Relaxed structures: KCuTe

Films of KCuTe with (11-20) faces were cut to different thicknesses. Each has the bulk's composition, and bare surfaces. The in-plane lattice was held at the bulk's, and all atoms relaxed.

KCuTe (P63/mmc), relaxed in HSE06:
{"group": "P6_3/mmc", "cell": {"a": 4.481, "c": 10.113}, "sites": [["Cu", "2c", "1/3", "2/3", 0.25], ["K", "2a", 0, 0, 0], ["Te", "2d", "1/3", "2/3", 0.75]]}

KCuTe (P63/mmc), relaxed in r2SCAN+SOC:
{"group": "P6_3/mmc", "cell": {"a": 4.44, "c": 10.069}, "sites": [["Cu", "2c", "1/3", "2/3", 0.25], ["K", "2a", 0, 0, 0], ["Te", "2d", "1/3", "2/3", 0.75]]}

The (11-20) surface of KCuTe (P63/mmc), 4.4 Å film, relaxed in HSE06:
12
Lattice="10.1132 0 0 0 7.7608 0 0 0 15.197" pbc="T T F"
Te 2.528 1.265 6.192
Te 7.585 6.496 6.192
K 0 3.88 6.291
K 5.057 3.88 6.291
Cu 7.585 0.946 7.227
Cu 2.528 6.815 7.227
Cu 2.528 2.935 7.97
Cu 7.585 4.826 7.97
K 0 0 8.906
K 5.057 0 8.906
Te 7.585 2.616 9.005
Te 2.528 5.145 9.005

The (11-20) surface of KCuTe (P63/mmc), 4.4 Å film, relaxed in PBEsol:
12
Lattice="10.0058 0 0 0 7.6099 0 0 0 15.197" pbc="T T F"
Te 2.501 1.047 6.167
Te 7.504 6.563 6.167
K 0 3.805 6.376
K 5.003 3.805 6.376
Cu 7.504 1.089 7.294
Cu 2.501 6.521 7.294
Cu 2.501 2.716 7.903
Cu 7.504 4.894 7.903
K 0 0 8.821
K 5.003 0 8.821
Te 7.504 2.758 9.03
Te 2.501 4.852 9.03

The (11-20) surface of KCuTe (P63/mmc), 4.4 Å film, relaxed in r2SCAN:
12
Lattice="10.0684 0 0 0 7.69 0 0 0 15.197" pbc="T T F"
Te 2.517 1.094 6.178
Te 7.551 6.596 6.178
K 0 3.845 6.339
K 5.034 3.845 6.339
Cu 7.551 1.069 7.279
Cu 2.517 6.621 7.279
Cu 2.517 2.776 7.918
Cu 7.551 4.914 7.918
K 0 0 8.858
K 5.034 0 8.858
Te 7.551 2.751 9.019
Te 2.517 4.939 9.019

The (11-20) surface of KCuTe (P63/mmc), 4.4 Å film, relaxed in r2SCAN+SOC:
12
Lattice="10.0691 0 0 0 7.6905 0 0 0 15.197" pbc="T T F"
Te 2.517 1.092 6.178
Te 7.552 6.598 6.178
K 0 3.845 6.339
K 5.035 3.845 6.339
Cu 7.552 1.071 7.279
Cu 2.517 6.62 7.279
Cu 2.517 2.774 7.918
Cu 7.552 4.916 7.918
K 0 0 8.858
K 5.035 0 8.858
Te 7.552 2.753 9.019
Te 2.517 4.938 9.019

The (11-20) surface of KCuTe (P63/mmc), 6.6 Å film, relaxed in HSE06:
18
Lattice="10.1132 0 0 0 7.7608 0 0 0 17.394" pbc="T T F"
Te 2.528 1.435 6.297
K 0 3.88 6.342
K 5.057 3.88 6.342
Te 7.585 6.325 6.297
Cu 7.585 0.873 7.1
Cu 2.528 6.888 7.1
K 0 0 8.697
K 5.057 0 8.697
Cu 2.528 2.24 8.697
Te 7.585 2.769 8.697
Te 2.528 4.992 8.697
Cu 7.585 5.52 8.697
Cu 7.585 0.873 10.294
Cu 2.528 6.888 10.294
Te 2.528 1.435 11.097
K 0 3.88 11.052
K 5.057 3.88 11.052
Te 7.585 6.325 11.097

The (11-20) surface of KCuTe (P63/mmc), 6.6 Å film, relaxed in PBEsol:
18
Lattice="10.0058 0 0 0 7.6099 0 0 0 17.394" pbc="T T F"
Te 2.501 1.348 6.318
Te 7.504 6.262 6.318
K 0 3.805 6.371
K 5.003 3.805 6.371
Cu 7.504 0.89 7.234
Cu 2.501 6.72 7.234
K 0 0 8.697
K 5.003 0 8.697
Cu 2.501 2.101 8.697
Te 7.504 2.845 8.697
Te 2.501 4.765 8.697
Cu 7.504 5.509 8.697
Cu 7.504 0.89 10.16
Cu 2.501 6.72 10.16
K 0 3.805 11.023
K 5.003 3.805 11.023
Te 2.501 1.348 11.076
Te 7.504 6.262 11.076

The (11-20) surface of KCuTe (P63/mmc), 6.6 Å film, relaxed in r2SCAN:
18
Lattice="10.0684 0 0 0 7.69 0 0 0 17.394" pbc="T T F"
Te 2.517 1.358 6.31
K 0 3.845 6.329
K 5.034 3.845 6.329
Te 7.551 6.333 6.31
Cu 7.551 0.908 7.185
Cu 2.517 6.782 7.185
K 0 0 8.697
K 5.034 0 8.697
Cu 2.517 2.154 8.697
Te 7.551 2.841 8.697
Te 2.517 4.849 8.697
Cu 7.551 5.536 8.697
Cu 7.551 0.908 10.209
Cu 2.517 6.782 10.209
Te 2.517 1.358 11.084
K 0 3.845 11.065
K 5.034 3.845 11.065
Te 7.551 6.333 11.084

The (11-20) surface of KCuTe (P63/mmc), 6.6 Å film, relaxed in r2SCAN+SOC:
18
Lattice="10.0691 0 0 0 7.6905 0 0 0 17.394" pbc="T T F"
Te 2.517 1.358 6.309
K 0 3.845 6.33
K 5.035 3.845 6.33
Te 7.552 6.333 6.309
Cu 7.552 0.909 7.184
Cu 2.517 6.782 7.184
K 0 0 8.697
K 5.035 0 8.697
Cu 2.517 2.154 8.697
Te 7.552 2.841 8.697
Te 2.517 4.849 8.697
Cu 7.552 5.537 8.697
Cu 7.552 0.909 10.21
Cu 2.517 6.782 10.21
Te 2.517 1.358 11.085
K 0 3.845 11.064
K 5.035 3.845 11.064
Te 7.552 6.333 11.085

The (11-20) surface of KCuTe (P63/mmc), 8.8 Å film, relaxed in HSE06:
24
Lattice="10.1132 0 0 0 7.7608 0 0 0 19.591" pbc="T T F"
Te 2.528 1.444 6.283
K 0 3.88 6.316
K 5.057 3.88 6.316
Te 7.585 6.317 6.283
Cu 7.585 0.881 7.007
Cu 2.528 6.88 7.007
Cu 2.528 2.466 8.607
Cu 7.585 5.295 8.607
K 0 0 8.691
K 5.057 0 8.691
Te 7.585 2.669 8.702
Te 2.528 5.092 8.702
Te 2.528 1.211 10.889
K 0 3.88 10.9
K 5.057 3.88 10.9
Te 7.585 6.549 10.889
Cu 7.585 1.414 10.984
Cu 2.528 6.347 10.984
Cu 2.528 2.999 12.584
Cu 7.585 4.762 12.584
K 0 0 13.275
K 5.057 0 13.275
Te 7.585 2.436 13.308
Te 2.528 5.324 13.308

The (11-20) surface of KCuTe (P63/mmc), 8.8 Å film, relaxed in PBEsol:
24
Lattice="10.0058 0 0 0 7.6099 0 0 0 19.591" pbc="T T F"
Te 2.501 1.38 6.321
Te 7.504 6.23 6.321
K 0 3.805 6.392
K 5.003 3.805 6.392
Cu 7.504 0.904 7.079
Cu 2.501 6.706 7.079
Cu 2.501 2.384 8.615
Cu 7.504 5.226 8.615
K 0 0 8.687
K 5.003 0 8.687
Te 7.504 2.666 8.748
Te 2.501 4.944 8.748
Te 2.501 1.139 10.843
Te 7.504 6.471 10.843
K 0 3.805 10.904
K 5.003 3.805 10.904
Cu 7.504 1.421 10.976
Cu 2.501 6.188 10.976
Cu 2.501 2.901 12.512
Cu 7.504 4.709 12.512
K 0 0 13.199
K 5.003 0 13.199
Te 7.504 2.425 13.27
Te 2.501 5.185 13.27

The (11-20) surface of KCuTe (P63/mmc), 8.8 Å film, relaxed in r2SCAN:
24
Lattice="10.0684 0 0 0 7.69 0 0 0 19.591" pbc="T T F"
Te 2.517 1.385 6.3
K 0 3.845 6.336
K 5.034 3.845 6.336
Te 7.551 6.305 6.3
Cu 7.551 0.913 7.054
Cu 2.517 6.777 7.054
Cu 2.517 2.41 8.607
Cu 7.551 5.28 8.607
K 0 0 8.675
K 5.034 0 8.675
Te 7.551 2.688 8.729
Te 2.517 5.002 8.729
Te 2.517 1.157 10.862
K 0 3.845 10.916
K 5.034 3.845 10.916
Te 7.551 6.533 10.862
Cu 7.551 1.435 10.984
Cu 2.517 6.255 10.984
Cu 2.517 2.932 12.537
Cu 7.551 4.758 12.537
K 0 0 13.255
K 5.034 0 13.255
Te 7.551 2.46 13.291
Te 2.517 5.23 13.291

The (11-20) surface of KCuTe (P63/mmc), 8.8 Å film, relaxed in r2SCAN+SOC:
24
Lattice="10.0691 0 0 0 7.6905 0 0 0 19.591" pbc="T T F"
Te 2.517 1.385 6.3
K 0 3.845 6.335
K 5.035 3.845 6.335
Te 7.552 6.306 6.3
Cu 7.552 0.915 7.053
Cu 2.517 6.775 7.053
Cu 2.517 2.41 8.607
Cu 7.552 5.28 8.607
K 0 0 8.675
K 5.035 0 8.675
Te 7.552 2.689 8.729
Te 2.517 5.001 8.729
Te 2.517 1.156 10.862
K 0 3.845 10.916
K 5.035 3.845 10.916
Te 7.552 6.534 10.862
Cu 7.552 1.435 10.984
Cu 2.517 6.256 10.984
Cu 2.517 2.93 12.538
Cu 7.552 4.761 12.538
K 0 0 13.256
K 5.035 0 13.256
Te 7.552 2.461 13.291
Te 2.517 5.23 13.291

The (11-20) surface of KCuTe (P63/mmc), 11.0 Å film, relaxed in HSE06:
30
Lattice="10.1132 0 0 0 7.7608 0 0 0 21.7879" pbc="T T F"
Te 2.528 1.448 6.255
K 0 3.88 6.293
K 5.057 3.88 6.293
Te 7.585 6.312 6.255
Cu 7.585 0.874 6.993
Cu 2.528 6.887 6.993
Cu 2.528 2.457 8.585
Cu 7.585 5.304 8.585
K 0 0 8.671
K 5.057 0 8.671
Te 7.585 2.67 8.684
Te 2.528 5.091 8.684
Te 2.528 1.292 10.894
Cu 7.585 1.292 10.894
K 0 3.88 10.894
K 5.057 3.88 10.894
Cu 2.528 6.469 10.894
Te 7.585 6.469 10.894
K 0 0 13.117
K 5.057 0 13.117
Te 7.585 2.67 13.104
Te 2.528 5.091 13.104
Cu 2.528 2.457 13.203
Cu 7.585 5.304 13.203
Cu 7.585 0.874 14.795
Cu 2.528 6.887 14.795
Te 2.528 1.448 15.533
K 0 3.88 15.495
K 5.057 3.88 15.495
Te 7.585 6.312 15.533

The (11-20) surface of KCuTe (P63/mmc), 11.0 Å film, relaxed in PBEsol:
30
Lattice="10.0058 0 0 0 7.6099 0 0 0 21.7879" pbc="T T F"
Te 2.501 1.396 6.321
Te 7.504 6.213 6.321
K 0 3.805 6.386
K 5.003 3.805 6.386
Cu 7.504 0.884 7.084
Cu 2.501 6.725 7.084
Cu 2.501 2.383 8.623
Cu 7.504 5.227 8.623
K 0 0 8.706
K 5.003 0 8.706
Te 7.504 2.659 8.741
Te 2.501 4.951 8.741
Te 2.501 1.245 10.894
Cu 7.504 1.287 10.894
K 0 3.805 10.894
K 5.003 3.805 10.894
Cu 2.501 6.323 10.894
Te 7.504 6.365 10.894
Te 7.504 2.659 13.047
Te 2.501 4.951 13.047
K 0 0 13.082
K 5.003 0 13.082
Cu 2.501 2.383 13.165
Cu 7.504 5.227 13.165
Cu 7.504 0.884 14.703
Cu 2.501 6.725 14.703
K 0 3.805 15.402
K 5.003 3.805 15.402
Te 2.501 1.396 15.467
Te 7.504 6.213 15.467

The (11-20) surface of KCuTe (P63/mmc), 11.0 Å film, relaxed in r2SCAN:
30
Lattice="10.0684 0 0 0 7.69 0 0 0 21.7879" pbc="T T F"
Te 2.517 1.401 6.288
K 0 3.845 6.318
K 5.034 3.845 6.318
Te 7.551 6.289 6.288
Cu 7.551 0.896 7.047
Cu 2.517 6.794 7.047
Cu 2.517 2.408 8.602
Cu 7.551 5.282 8.602
K 0 0 8.679
K 5.034 0 8.679
Te 7.551 2.681 8.712
Te 2.517 5.009 8.712
Te 2.517 1.258 10.894
Cu 7.551 1.301 10.894
K 0 3.845 10.894
K 5.034 3.845 10.894
Cu 2.517 6.389 10.894
Te 7.551 6.432 10.894
K 0 0 13.109
K 5.034 0 13.109
Te 7.551 2.681 13.076
Te 2.517 5.009 13.076
Cu 2.517 2.408 13.186
Cu 7.551 5.282 13.186
Cu 7.551 0.896 14.741
Cu 2.517 6.794 14.741
Te 2.517 1.401 15.5
K 0 3.845 15.47
K 5.034 3.845 15.47
Te 7.551 6.289 15.5

The (11-20) surface of KCuTe (P63/mmc), 11.0 Å film, relaxed in r2SCAN+SOC:
30
Lattice="10.0691 0 0 0 7.6905 0 0 0 21.7879" pbc="T T F"
Te 2.517 1.4 6.288
K 0 3.845 6.318
K 5.035 3.845 6.318
Te 7.552 6.29 6.288
Cu 7.552 0.897 7.046
Cu 2.517 6.793 7.046
Cu 2.517 2.407 8.602
Cu 7.552 5.283 8.602
K 0 0 8.678
K 5.035 0 8.678
Te 7.552 2.682 8.712
Te 2.517 5.009 8.712
Te 2.517 1.257 10.894
Cu 7.552 1.301 10.894
K 0 3.845 10.894
K 5.035 3.845 10.894
Cu 2.517 6.389 10.894
Te 7.552 6.433 10.894
K 0 0 13.109
K 5.035 0 13.109
Te 7.552 2.682 13.075
Te 2.517 5.009 13.075
Cu 2.517 2.407 13.186
Cu 7.552 5.283 13.186
Cu 7.552 0.897 14.742
Cu 2.517 6.793 14.742
Te 2.517 1.4 15.5
K 0 3.845 15.47
K 5.035 3.845 15.47
Te 7.552 6.29 15.5
